Relaxed structures: Sb2SeTe2

A second layer was laid on a sheet of Sb2SeTe2, in different stackings. The atoms and the in-plane lattice relaxed, and the threefold axis kept the layers from sliding.

A sheet of Sb2SeTe2, two layers, parallel, Te over Se, relaxed in PBE+D3(BJ) (VASP):
10
Lattice="4.1563 0 0 -2.0782 3.5995 0 0 0 31.2718" pbc="T T F"
Te 2.078 1.2 6.569
Sb 0 0 8.337
Te 0 2.4 10.361
Sb 2.078 1.2 12.38
Se 0 0 13.861
Te 0 0 17.418
Sb 0 2.4 19.193
Te 2.078 1.2 21.212
Sb 0 0 23.237
Se 0 2.4 24.707
